Relaxed structures: CdZnSn2O6

A uniaxial stress strained CdZnSn2O6 along [11-20]. Positive strain is tensile. The atoms and the rest of the lattice relaxed, so that the only stress is the imposed one.

CdZnSn2O6 (R3), relaxed in LDA (SIESTA):
{"group": "R3", "cell": {"a": 5.404, "c": 14.124}, "sites": [["Cd", "3a", 0, 0, 0.6282], ["O", "9b", 0.0274, 0.6693, 0.4204], ["O", "9b", 0.0664, 0.3633, 0.9167], ["Sn", "3a", 0, 0, 0.147], ["Sn", "3a", 0, 0, 0.8498], ["Zn", "3a", 0, 0, 0.3638]]}

CdZnSn2O6 (R3), -0.5% uniaxial strain along [11-20], relaxed in r2SCAN (VASP):
10
Lattice="2.6904 -4.8301 -1.5742 -0.0018 -4.8231 3.1237 -2.6945 -4.8323 -1.5744" pbc="T T T"
O 1.133 -8.417 -1.766
O -0.842 -6.12 -1.692
O -2.077 -8.408 -0.126
Sn -0.004 -12.263 -0.024
Cd 0.002 -9.134 -0.011
Zn -0.006 -5.266 -0.017
Sn -0.002 -2.183 0
O 1.857 -6.117 0.091
O -1.023 -6.112 1.562
O 0.933 -8.407 1.859

CdZnSn2O6 (R3), -0.5% uniaxial strain along [11-20], relaxed in PBEsol (Quantum ESPRESSO):
10
Lattice="2.6884 -4.8023 -1.5723 -0.0025 -4.7964 3.1221 -2.6932 -4.8051 -1.5722" pbc="T T T"
O 1.134 -8.38 -1.758
O -0.838 -6.077 -1.69
O -2.073 -8.373 -0.129
Sn -0.006 -12.199 -0.022
Cd 0.001 -9.07 -0.01
Zn -0.006 -5.241 -0.014
Sn -0.002 -2.163 0
O 1.855 -6.073 0.096
O -1.026 -6.07 1.559
O 0.925 -8.371 1.857

CdZnSn2O6 (R3), -0.5% uniaxial strain along [11-20], relaxed in LDA (SIESTA):
10
Lattice="2.687 -4.7162 -1.5684 -0.0015 -4.7124 3.1218 -2.69 -4.7178 -1.5684" pbc="T T T"
O 1.151 -8.255 -1.743
O -0.815 -5.949 -1.688
O -2.072 -8.251 -0.147
Sn -0.003 -12.021 -0.016
Cd 0.002 -8.89 -0.006
Zn -0.005 -5.144 -0.009
Sn -0.002 -2.08 0.001
O 1.849 -5.947 0.121
O -1.037 -5.945 1.545
O 0.909 -8.25 1.869

CdZnSn2O6 (R3), -1% uniaxial strain along [11-20], relaxed in r2SCAN (VASP):
10
Lattice="2.6754 -4.8394 -1.5872 -0.0029 -4.8239 3.1218 -2.6825 -4.8432 -1.5879" pbc="T T T"
O 1.124 -8.435 -1.786
O -0.838 -6.133 -1.713
Sn -0.008 -12.28 -0.051
O -2.067 -8.417 -0.137
Cd 0.005 -9.15 -0.024
Zn -0.01 -5.271 -0.036
Sn -0.004 -2.187 -0.001
O 1.842 -6.127 0.077
O -1.018 -6.117 1.553
O 0.923 -8.416 1.852

CdZnSn2O6 (R3), -1% uniaxial strain along [11-20], relaxed in PBEsol (Quantum ESPRESSO):
10
Lattice="2.672 -4.812 -1.5856 -0.0055 -4.7987 3.1209 -2.6826 -4.818 -1.5854" pbc="T T T"
O 1.123 -8.4 -1.778
O -0.835 -6.092 -1.711
O -2.066 -8.385 -0.141
Sn -0.013 -12.219 -0.048
Cd 0.001 -9.089 -0.023
Zn -0.014 -5.248 -0.031
Sn -0.005 -2.168 -0.001
O 1.838 -6.084 0.081
O -1.024 -6.076 1.551
O 0.913 -8.381 1.85

CdZnSn2O6 (R3), -1% uniaxial strain along [11-20], relaxed in LDA (SIESTA):
10
Lattice="2.6727 -4.725 -1.5755 -0.0024 -4.7182 3.1246 -2.6772 -4.7275 -1.5753" pbc="T T T"
O 1.142 -8.271 -1.753
O -0.809 -5.961 -1.699
O -2.064 -8.265 -0.152
Sn -0.005 -12.04 -0.029
Cd 0.005 -8.909 -0.011
Zn -0.008 -5.15 -0.016
Sn -0.003 -2.085 0.002
O 1.838 -5.957 0.115
O -1.031 -5.954 1.544
O 0.9 -8.261 1.868

CdZnSn2O6 (R3), -1.5% uniaxial strain along [11-20], relaxed in r2SCAN (VASP):
10
Lattice="2.66 -4.8487 -1.6002 -0.0049 -4.8255 3.1203 -2.6707 -4.8544 -1.6007" pbc="T T T"
O 1.114 -8.453 -1.805
O -0.834 -6.146 -1.732
Sn -0.012 -12.298 -0.077
O -2.058 -8.427 -0.149
Zn -0.016 -5.278 -0.054
Cd 0.007 -9.167 -0.036
Sn -0.006 -2.191 -0.002
O 1.828 -6.137 0.062
O -1.014 -6.122 1.545
O 0.913 -8.425 1.845

CdZnSn2O6 (R3), -1.5% uniaxial strain along [11-20], relaxed in PBEsol (Quantum ESPRESSO):
10
Lattice="2.6554 -4.8189 -1.5972 -0.0088 -4.7999 3.1202 -2.6721 -4.8282 -1.5966" pbc="T T T"
O 1.112 -8.416 -1.795
O -0.833 -6.103 -1.728
O -2.059 -8.394 -0.15
Sn -0.02 -12.234 -0.071
Cd 0.001 -9.103 -0.033
Zn -0.022 -5.252 -0.046
Sn -0.007 -2.172 -0.001
O 1.822 -6.092 0.068
O -1.022 -6.081 1.545
O 0.901 -8.387 1.844

CdZnSn2O6 (R3), -1.5% uniaxial strain along [11-20], relaxed in LDA (SIESTA):
10
Lattice="2.6578 -4.7335 -1.5857 -0.0038 -4.7218 3.1261 -2.665 -4.7373 -1.5855" pbc="T T T"
O 1.132 -8.287 -1.768
O -0.803 -5.973 -1.713
O -2.057 -8.276 -0.161
Sn -0.008 -12.058 -0.048
Cd 0.007 -8.926 -0.019
Zn -0.013 -5.156 -0.028
Sn -0.005 -2.088 0.003
O 1.826 -5.967 0.105
O -1.026 -5.962 1.539
O 0.891 -8.271 1.865

CdZnSn2O6 (R3), -1.5% uniaxial strain along [11-20], other dimensions held, relaxed in r2SCAN (VASP):
10
Lattice="2.6654 -4.822 -1.5623 0 -4.822 3.1246 -2.6654 -4.822 -1.5623" pbc="T T T"
O 1.123 -8.408 -1.751
O -0.826 -6.104 -1.676
O -2.056 -8.4 -0.116
Sn 0.001 -12.248 -0.006
Cd 0.01 -9.126 0.005
Zn -0.007 -5.244 -0.008
Sn -0.002 -2.176 0.007
O 1.837 -6.109 0.106
O -1.006 -6.107 1.568
O 0.925 -8.407 1.872

CdZnSn2O6 (R3), -1.5% uniaxial strain along [11-20], other dimensions held, relaxed in PBEsol (Quantum ESPRESSO):
10
Lattice="2.6638 -4.7957 -1.5613 0 -4.7957 3.1227 -2.6638 -4.7957 -1.5613" pbc="T T T"
O 1.124 -8.373 -1.745
O -0.822 -6.062 -1.677
O -2.051 -8.366 -0.12
Sn 0.001 -12.186 -0.006
Cd 0.01 -9.063 0.005
Zn -0.006 -5.223 -0.006
Sn -0.002 -2.157 0.007
O 1.836 -6.067 0.11
O -1.009 -6.064 1.564
O 0.918 -8.372 1.869

CdZnSn2O6 (R3), -1.5% uniaxial strain along [11-20], other dimensions held, relaxed in LDA (SIESTA):
10
Lattice="2.6615 -4.7079 -1.56 0 -4.7079 3.12 -2.6615 -4.7079 -1.56" pbc="T T T"
O 1.14 -8.245 -1.733
O -0.8 -5.934 -1.679
O -2.053 -8.24 -0.141
Sn 0.001 -12.002 -0.007
Cd 0.009 -8.876 0.004
Zn -0.005 -5.129 -0.005
Sn -0.002 -2.073 0.007
O 1.83 -5.938 0.13
O -1.021 -5.937 1.547
O 0.901 -8.244 1.878
